Crystal record: NbV3S10 (Pm)

This crystal was derived from V2O5 (P21/m) by replacing O by S, then replacing 25% of the V by Nb in an ordered pattern.

Method
Structure relaxed by r2SCAN+D3(BJ) in our DFT code. Also run on that structure: the hybrid HSE06+D3(BJ) (VASP). Relaxed separately: rVV10 (our DFT code).

Computing times, on virtual CPUs of a shared AMD EPYC server
Method | k-points | One run
r2SCAN+D3(BJ) (our DFT code) | 5×8×4 | 2.7 min on 1 CPU
rVV10 (our DFT code) | 5×8×4 | 1.8 min on 1 CPU
r2SCAN (our DFT code) | 5×8×4 | 1.7 min on 1 CPU
HLE17 (VASP) | 5×8×4 | not given
HSE06+D3(BJ) (VASP) | 3×4×2 | not given
One run is the wall time to compute the 14-atom cell from scratch, at fixed geometry with those k-points, plus any analysis of its bands, orbitals and charges, which differs between methods.

The formation energy's elemental references include the S8 molecule.

Structure
The crystal is monoclinic (Pm). Its primitive cell in POSCAR format:
NbV3S10
1.0
7.7095 0 -0.0642
0 4.5152 0
-0.3895 0 8.4144
S Nb V
10 1 3
Direct
0.0394 0.75 0.1567
0.9515 0.25 0.8332
0.2599 0.75 0.7072
0.7489 0.25 0.3011
0.4591 0.75 0.3301
0.5637 0.25 0.6651
0.6508 0.75 0.9962
0.3404 0.25 0.0053
0.8653 0.75 0.5232
0.1301 0.25 0.485
0.1935 0.75 0.404
0.8093 0.25 0.5899
0.7589 0.75 0.2203
0.2293 0.25 0.7827

Properties
Property | Method and value
Band gap (eV) | r2SCAN+D3(BJ) gives 0.22, HSE06+D3(BJ) gives 0.72, rVV10 gives 0.23
Formation energy (eV/atom) | r2SCAN+D3(BJ) gives −0.765, rVV10 gives −0.733
Volume per atom (Å³) | r2SCAN+D3(BJ) gives 20.91, rVV10 gives 21.73

Local-orbital vdW-DF2 in the program SIESTA has no result, as it relaxes the crystal to another structure.

Stability
At 0 K, r2SCAN+D3(BJ) finds no imaginary vibration at the zone centre. Its r2SCAN+D3(BJ) energy of mixing from V2S5 and Nb2S5 in the P21/m structure is +11 meV/atom.